Crystal record: InAlO3 (R3c)

The starting structure is that of In2O3 (R-3c), with half of the In replaced by Al in one ordered arrangement.

Our DFT code relaxed the cell in PBEsol, with our DFT code's soft PAW datasets, plane waves to 420 eV, Gaussian smearing of 0.02 eV. That geometry also served for the hybrid HSE06 (our DFT code) and r2SCAN (VASP). A copy was also relaxed with the machine-learned potential MACE-MPA-0.

Computing times, on virtual CPUs of a shared Intel Xeon (Granite Rapids) server
Method | k-points | One run
PBEsol (our DFT code) | 7×7×7 | 42 s on 1 CPU
r2SCAN (VASP) | 7×7×7 | not given
HSE06 (our DFT code) | 4×4×4 | 2.2 min on 1 CPU
MACE-MPA-0 | n/a | under 1 s on 1 CPU
One run is the wall time to compute the 10-atom cell from scratch, at fixed geometry with those k-points, plus any analysis of its bands, orbitals and charges, which differs between methods.

data_InAlO3
_symmetry_space_group_name_H-M 'R3c'
_symmetry_Int_Tables_number 161
_cell_length_a 5.147
_cell_length_b 5.147
_cell_length_c 13.341
_cell_angle_alpha 90
_cell_angle_beta 90
_cell_angle_gamma 120
loop_
_atom_site_label
_atom_site_fract_x
_atom_site_fract_y
_atom_site_fract_z
O1 0.3442 0.0669 0.0769
Al1 0 0 0.1493
In1 0 0 0.3701

Al has 6 O at 1.89 to 1.99 Å; In has 6 O at 2.10 to 2.28 Å.

At 0 K, PBEsol finds no imaginary vibration at the zone centre.

Property | Method and value
Band gap (eV) | PBEsol gives 2.43, HSE06 gives 4.10, r2SCAN gives 3.13
Formation energy (eV/atom) | PBEsol gives −2.320, MACE-MPA-0 gives −2.391
Volume per atom (Å³) | PBEsol gives 10.20, MACE-MPA-0 gives 10.55
Bulk modulus (GPa) | PBEsol gives 181, MACE-MPA-0 gives 167
Harmonic-mean electron mass (m_e) | PBEsol gives 0.285
Harmonic-mean hole mass (m_e) | PBEsol gives 2.71
Shear modulus (GPa) | PBEsol gives 101, MACE-MPA-0 gives 91

In PBEsol the gap is direct; the valence edge is mainly O p; the conduction edge is mainly In s and O s.